Relaxed structures: AlAs

In AlAs, one Al atom in 24 was replaced by Si, Ge or Sn. All runs used one cell of 48 atoms, in which the atoms and the lattice relaxed.

Si substituting for Al in AlAs (P63mc), 1 in 24, relaxed in PBEsol:
{"group": "R3", "cell": {"a": 13.881, "c": 19.658}, "sites": [["Al", "3a", 0, 0, 0.3333], ["Al", "3a", 0, 0, 0.6661], ["Al", "9b", 0, 0.5011, 0.9999], ["Al", "9b", 0.0001, 0.3328, 0.5], ["Al", "9b", 0.0001, 0.832, 0.1657], ["Al", "9b", 0.0002, 0.4989, 0.3343], ["Al", "9b", 0.0005, 0.8336, 0.5002], ["Al", "9b", 0.1655, 0.3337, 0], ["Al", "9b", 0.1661, 0.1655, 0.8334], ["As", "3a", 0, 0, 0.1229], ["As", "3a", 0, 0, 0.4587], ["As", "3a", 0, 0, 0.7916], ["As", "9b", 0.0009, 0.5001, 0.4592], ["As", "9b", 0.0011, 0.8331, 0.6252], ["As", "9b", 0.0012, 0.3337, 0.2917], ["As", "9b", 0.1642, 0.164, 0.9597], ["As", "9b", 0.1666, 0.833, 0.4586], ["As", "9b", 0.167, 0.3341, 0.1249], ["As", "9b", 0.167, 0.1663, 0.291], ["Si", "3a", 0, 0, 0.9999]]}

Ge substituting for Al in AlAs (P63mc), 1 in 24, spin-polarized, relaxed in PBEsol:
{"group": "R3", "cell": {"a": 13.889, "c": 19.755}, "sites": [["Al", "3a", 0, 0, 0.3333], ["Al", "3a", 0, 0, 0.6671], ["Al", "9b", 0.0001, 0.3334, 0.1667], ["Al", "9b", 0.0003, 0.8336, 0.5003], ["Al", "9b", 0.0012, 0.5, 0.3336], ["Al", "9b", 0.1655, 0.6668, 0.8338], ["Al", "9b", 0.166, 0.6668, 0.4994], ["Al", "9b", 0.1663, 0.8328, 0.3335], ["Al", "9b", 0.1668, 0.3347, 0.0005], ["As", "3a", 0, 0, 0.1278], ["As", "3a", 0, 0, 0.4584], ["As", "3a", 0, 0, 0.7923], ["As", "9b", 0, 0.3337, 0.9582], ["As", "9b", 0.0001, 0.8291, 0.9574], ["As", "9b", 0.0001, 0.8336, 0.6251], ["As", "9b", 0.0001, 0.8335, 0.2918], ["As", "9b", 0.0002, 0.4999, 0.1249], ["As", "9b", 0.1664, 0.3335, 0.7915], ["As", "9b", 0.1667, 0.8331, 0.1251], ["Ge", "3a", 0, 0, 0.9997]]}

Sn substituting for Al in AlAs (P63mc), 1 in 24, spin-polarized, relaxed in PBEsol:
{"group": "R3", "cell": {"a": 13.925, "c": 19.81}, "sites": [["Al", "3a", 0, 0, 0.3334], ["Al", "3a", 0, 0, 0.6679], ["Al", "9b", 0.0001, 0.8337, 0.5005], ["Al", "9b", 0.0002, 0.8311, 0.831], ["Al", "9b", 0.0002, 0.3334, 0.8334], ["Al", "9b", 0.0037, 0.5013, 0.333], ["Al", "9b", 0.1643, 0.6669, 0.8353], ["Al", "9b", 0.1667, 0.3336, 0.3335], ["Al", "9b", 0.1681, 0.337, 0.0011], ["As", "3a", 0, 0, 0.1342], ["As", "3a", 0, 0, 0.4585], ["As", "3a", 0, 0, 0.7933], ["As", "9b", 0.0004, 0.8195, 0.9545], ["As", "9b", 0.0004, 0.3335, 0.9581], ["As", "9b", 0.001, 0.4999, 0.1246], ["As", "9b", 0.0012, 0.8343, 0.2928], ["As", "9b", 0.166, 0.1647, 0.6252], ["As", "9b", 0.1666, 0.8332, 0.1256], ["As", "9b", 0.1666, 0.3345, 0.7906], ["Sn", "3a", 0, 0, 0.9992]]}
